Relaxed structures: BaSiP2O8

In BaSiP2O8, one P atom in 8 was replaced by As, Sn or Sb. All runs used one cell of 48 atoms, in which the atoms and the lattice relaxed.

BaSiP2O8 (C2/m), relaxed in r2SCAN+D3(BJ):
{"group": "C2/m", "cell": {"a": 7.846, "b": 4.969, "c": 7.617, "beta": 95.02}, "sites": [["Ba", "2a", 0, 0, 0], ["O", "4i", 0.1792, 0.5, 0.1201], ["O", "4i", 0.2189, 0, 0.55], ["O", "8j", 0.0206, 0.2479, 0.3336], ["P", "4i", 0.1325, 0.5, 0.3088], ["Si", "2c", 0, 0, 0.5]]}

As substituting for P in BaSiP2O8 (C2/m), 1 in 8, relaxed in r2SCAN+D3(BJ):
48
Lattice="0.6478 4.9988 -7.6022 0.6478 -4.9988 -7.6022 -7.8539 -4.9988 0.0257" pbc="T T T"
O -6.649 -6.258 -12.668
O -6.649 -3.74 -12.668
O -2.694 -1.258 -12.667
O -2.692 -3.744 -12.622
O -4.645 -2.504 -11.759
O -0.733 0 -11.79
Si -2.945 -2.474 -11.387
Si 0.944 0 -11.441
O -5.219 -4.999 -11.156
O -1.246 -2.469 -11.045
O 0.721 -1.235 -10.159
O 0.721 1.235 -10.159
O -3.145 -3.647 -10.07
O -3.214 -1.24 -10.138
P -0.181 -2.487 -9.964
P -0.181 2.487 -9.964
As -4.143 -4.999 -9.901
P -4.117 0 -9.938
O -0.675 -2.475 -8.533
O -4.603 0 -8.503
O -0.675 2.475 -8.533
O -4.667 -4.999 -8.328
Ba -3.27 -2.454 -7.563
Ba 0.608 0 -7.595
Ba -3.27 2.454 -7.563
O -5.872 -7.506 -6.661
O -1.959 -4.999 -6.692
O -5.872 -2.492 -6.661
O -1.977 0 -6.658
P -2.453 -4.999 -5.263
P -6.37 -7.499 -5.232
P -6.37 -2.499 -5.232
P -2.449 0 -5.217
O -3.341 -3.741 -5.065
O -7.25 -6.232 -5.042
O -7.25 -3.766 -5.042
O -3.34 -1.255 -5.02
O -5.293 -2.494 -4.156
O -1.359 0 -4.167
Si -7.526 -4.999 -3.776
Si -3.593 -2.525 -3.785
O -5.845 -4.999 -3.398
O -1.894 -2.53 -3.442
O -3.862 -3.759 -2.535
O -3.793 -1.352 -2.468
O 0.051 -1.243 -2.541
O 0.051 1.243 -2.541
Ba -0.008 0 -0.01

Sn substituting for P in BaSiP2O8 (C2/m), 1 in 8, spin-polarized, relaxed in HSE06:
48
Lattice="0.5954 5.0251 -7.7028 0.5954 -5.0251 -7.7028 -7.9638 -5.0251 -0.0379" pbc="T T T"
O -6.905 -6.312 -12.932
O -6.905 -3.738 -12.932
O -2.866 -1.274 -12.818
O -2.76 -3.762 -12.748
O -0.897 0 -11.998
O -4.829 -2.659 -11.934
Si 0.749 0 -11.698
O -5.431 -5.025 -11.638
Si -3.047 -2.494 -11.506
O -1.322 -2.416 -11.208
O 0.683 -1.223 -10.391
O 0.683 1.223 -10.391
O -3.394 -1.223 -10.329
O -3.204 -3.547 -10.189
P -0.24 -2.473 -10.152
P -0.24 2.473 -10.152
P -4.296 0 -10.125
Sn -4.376 -5.025 -9.954
O -0.686 -2.425 -8.708
O -4.792 0 -8.696
O -0.686 2.425 -8.708
O -4.942 -5.025 -8.161
Ba -3.378 -2.443 -7.67
Ba 0.527 0 -7.667
Ba -3.378 2.443 -7.67
O -5.946 -7.646 -6.755
O -2.099 -5.025 -6.764
O -5.946 -2.405 -6.755
O -2.097 0 -6.744
P -6.477 -7.58 -5.349
P -2.603 -5.025 -5.342
P -6.477 -2.47 -5.349
P -2.495 0 -5.281
O -7.289 -6.269 -5.175
O -7.289 -3.782 -5.175
O -3.462 -3.751 -5.116
O -3.355 -1.263 -5.045
O -1.327 0 -4.316
O -5.424 -2.366 -4.232
Si -7.631 -5.025 -3.917
Si -3.642 -2.531 -3.803
O -5.978 -5.025 -3.48
O -1.917 -2.609 -3.505
O -3.99 -3.802 -2.627
O 0.006 -1.259 -2.628
O 0.006 1.259 -2.628
O -3.8 -1.478 -2.486
Ba -0.022 0 -0.055

Sn substituting for P in BaSiP2O8 (C2/m), 1 in 8, spin-polarized, relaxed in r2SCAN:
48
Lattice="0.6264 5.0339 -7.6798 0.6264 -5.0339 -7.6798 -7.8981 -5.0339 -0.0007" pbc="T T T"
O -6.838 -6.333 -12.868
O -6.838 -3.734 -12.868
O -2.809 -1.276 -12.766
O -2.71 -3.768 -12.708
O -4.76 -2.649 -11.851
O -0.853 0 -11.906
Si 0.81 0 -11.659
O -5.33 -5.034 -11.611
Si -2.965 -2.504 -11.453
O -1.233 -2.435 -11.19
O -3.28 -1.226 -10.266
O 0.756 -1.226 -10.34
O 0.756 1.226 -10.34
O -3.112 -3.563 -10.141
P -0.167 -2.484 -10.114
P -4.187 0 -10.073
P -0.167 2.484 -10.114
Sn -4.316 -5.034 -9.917
O -0.631 -2.441 -8.672
O -0.631 2.441 -8.672
O -4.705 0 -8.649
O -4.822 -5.034 -8.093
Ba 0.558 0 -7.657
Ba -3.306 -2.464 -7.631
Ba -3.306 2.464 -7.631
O -5.882 -7.661 -6.71
O -2.041 -5.034 -6.717
O -5.882 -2.407 -6.71
O -2.042 0 -6.708
P -6.429 -7.592 -5.307
P -2.568 -5.034 -5.3
P -6.429 -2.476 -5.307
P -2.469 0 -5.25
O -7.242 -6.276 -5.139
O -7.242 -3.791 -5.139
O -3.435 -3.758 -5.086
O -3.336 -1.266 -5.028
O -1.324 0 -4.252
O -5.386 -2.385 -4.171
Si -7.547 -5.034 -3.87
Si -3.592 -2.53 -3.773
O -5.877 -5.034 -3.48
O -1.86 -2.599 -3.51
O -3.906 -3.807 -2.587
O 0.064 -1.261 -2.609
O 0.064 1.261 -2.609
O -3.738 -1.471 -2.461
Ba -0.026 0 -0.053

Sn substituting for P in BaSiP2O8 (C2/m), 1 in 8, spin-polarized, relaxed in r2SCAN+D3(BJ):
48
Lattice="0.6414 5.0259 -7.6347 0.6414 -5.0259 -7.6347 -7.8412 -5.0259 0.0194" pbc="T T T"
O 1.064 -1.298 -12.801
O 1.064 1.298 -12.801
O -2.776 -1.274 -12.688
O -2.675 -3.762 -12.633
O -4.708 -2.644 -11.754
O -0.831 0 -11.813
Si 0.834 0 -11.595
O -5.248 -5.026 -11.549
Si -2.916 -2.502 -11.376
O -1.184 -2.435 -11.132
O 0.798 -1.224 -10.273
O 0.798 1.224 -10.273
O -3.211 -1.226 -10.185
O -3.05 -3.562 -10.065
P -0.126 -2.48 -10.049
P -4.118 0 -9.996
P -0.126 2.48 -10.049
Sn -4.262 -5.026 -9.84
O -0.598 -2.435 -8.611
O -4.644 0 -8.577
O -0.598 2.435 -8.611
O -4.759 -5.026 -8.015
Ba -3.258 -2.461 -7.576
Ba 0.568 0 -7.619
Ba -3.258 2.461 -7.576
O -5.829 -7.649 -6.663
O -2.012 -5.026 -6.674
O -5.829 -2.403 -6.663
O -2.011 0 -6.667
P -6.383 -7.579 -5.265
P -2.55 -5.026 -5.263
P -6.383 -2.473 -5.265
P -2.449 0 -5.214
O -7.195 -6.266 -5.097
O -7.195 -3.786 -5.097
O -3.417 -3.752 -5.053
O -3.316 -1.264 -4.998
O -1.317 0 -4.202
O -5.35 -2.381 -4.119
Si -7.481 -5.026 -3.826
Si -3.557 -2.523 -3.741
O -5.809 -5.026 -3.461
O -1.825 -2.591 -3.497
O -3.852 -3.8 -2.55
O 0.091 -1.26 -2.584
O 0.091 1.26 -2.584
O -3.691 -1.464 -2.43
Ba -0.029 0 -0.054
